Computed properties of Se5S3 (Pm-3m)

Se5S3 was modelled from Te (R-3m) by replacing Te by Se, then replacing 37.5% of the Se by S in an ordered pattern.

We optimised the atoms and lattice with plane-wave r2SCAN in our DFT code, keeping the symmetry. For comparison we relaxed it with the hybrid HSE06 (our DFT code) and PBEsol (GPAW).

Computing times, on virtual CPUs of a shared Intel Xeon server
Method | k-points | One run
r2SCAN (our DFT code) | 6×6×6 | 47 s on 1 CPU
r2SCAN (VASP) | 6×6×6 | not given
PBEsol (GPAW) | 6×6×6 | not given
LAK (VASP) | 6×6×6 | not given
OFR2 (VASP) | 6×6×6 | not given
HSE06 (our DFT code) | 5×5×5 | 2 min on 2 CPUs
RPA@r2SCAN (VASP) | n/a | not given
One run is the wall time to compute the 8-atom cell from scratch, at fixed geometry with those k-points, plus any analysis of its bands, orbitals and charges, which differs between methods. The RPA's time for a cell covers about twenty starts of its program, on the primitive cell and several k-meshes, which count as one run.

A machine-learned potential finds that this structure, once disturbed, distorts and gains at least 145 meV per atom. r2SCAN: This metal's shear constants change too much with the k-mesh or smearing to give. The formation energy's elemental references include the S8 molecule. HSE06 tends to make a metal's bands too wide and its moments too large, so a GGA is often nearer to measurement. The density of states is a broadened average over interpolated bands, and can be 20% or more from the value at the Fermi level itself.

The crystal is cubic (Pm-3m). Its primitive cell in extended XYZ format, in Å:
8
Lattice="3.8634 2.2305 3.1544 0 4.4611 -3.1544 -3.8634 2.2305 3.1544" pbc="T T T"
S 0 2.231 0.789
S -1.932 5.576 0.789
S 1.932 5.576 0.789
Se -1.932 3.346 2.366
Se 0 4.461 -0.789
Se 1.932 3.346 2.366
Se 0 4.461 3.943
Se 0 6.692 2.366

Property | r2SCAN | HSE06 | PBEsol
Formation energy (eV/atom) | 0.407 | 0.571 | 0.212
Volume per atom (Å³) | 20.39 | 19.79 | 19.70
Bulk modulus (GPa) | 81 | 87 | 87
Density of states within 0.4 eV of E_F (states/eV per atom) | 0.50 | 0.45 | 0.50

It has no band gap in r2SCAN, and the states at the Fermi level are mainly Se p and S p. It has none in HSE06 either.

At 0 K, PBEsol finds no imaginary vibration at the zone centre, though the machine-learned potential PET-OMat-S finds it unstable, with imaginary vibration in a supercell of 64 atoms (down to 129i cm⁻¹). In r2SCAN it is unstable against its elements. The RPA's numerical error is about 5 meV per atom in a crystal with a clear gap and 15 in one without, or at times three times that, so it doesn't resolve smaller differences. In RPA@r2SCAN (VASP), at the r2SCAN geometry, this crystal's formation energy from the elements is 0.402 eV/atom.